Computed properties of WCuNi2 (I-4m2)

WCuNi2 was built from WRuNi2 (I-4m2) by replacing Ru by Cu.

How was it computed?
r2SCAN: meta-GGA DFT, gave the structure
PBEsol: plane-wave DFT, relaxed for itself

Computing times, on virtual CPUs of a shared AMD EPYC server
Method | k-points | One run
r2SCAN | 13×13×13 | 81 s on 1 CPU
PBEsol | 13×13×13 | 53 s on 1 CPU
One run is the wall time to compute the 4-atom cell from scratch, at fixed geometry with those k-points, plus any analysis of its bands, orbitals and charges, which differs between methods.

The properties listed below are for a state with no moment on Ni. The plasma energy is the unscreened one, from the bands' slopes on the Fermi surface, which was sampled on a fine grid of its own, and not on the k-mesh. It is not the plasmon's energy, which is shifted by transitions between bands. Among metals that have been measured, Drude fits to optical data mostly come within 10% of such values for simple and noble metals. They are up to about 40% lower for transition metals and their compounds, and lower still for strongly correlated ones. The mean over directions is a root mean square, and can be far from the value in any one direction: here the values in the basal plane and along c differ by a factor of up to 2.4. Spin-orbit coupling can matter with W: in tests on metals with 5d elements, it lowered the plasma energy by 5% typically and 17% at most. The resistivity is only the part that phonons cause in a perfect, ordered crystal, by the Boltzmann equation with harmonic phonons and no thermal expansion. In tests, half of 74 compounds measured 1.1 to 2 times r2SCAN's value, or 1.2 to 2.1 times PBEsol's, in part from their defects. A quarter measured more, carbides often several times as much, and a few about a third less than was computed. Spin-orbit coupling is left out, and can matter with W: in tests with Ta, W, Re, Ir and Pt, leaving it out put the resistivity 4 to 36% low. The mean over directions is the inverse of the mean conductivity, and is near a polycrystal's value.

Where are the atoms?
The crystal is tetragonal (I-4m2). Its primitive cell in fractional coordinates:
a, b, c = 4.478, 4.478, 4.478 Å; α, β, γ = 132.6°, 132.6°, 69.28°
Ni 0.5 0.5 0
Ni 0.25 0.75 0.5
Cu 0.75 0.25 0.5
W 0 0 0

What does the calculation predict?
Property | r2SCAN | PBEsol
Formation energy (eV/atom) | 0.172 | 0.112
Volume per atom (Å³) | 11.94 | 11.83
Resistivity from phonons at 300 K (mean over directions), in μΩ cm | 39.8 | 41.2
Drude plasma energy (mean over directions), in eV | 3.81 | 3.73

It has no band gap in r2SCAN, and the states at the Fermi level are mainly W d and Ni d.

What is known of its stability?
At 0 K, r2SCAN finds no imaginary vibration in a supercell of 500 atoms. In r2SCAN it is unstable against its elements.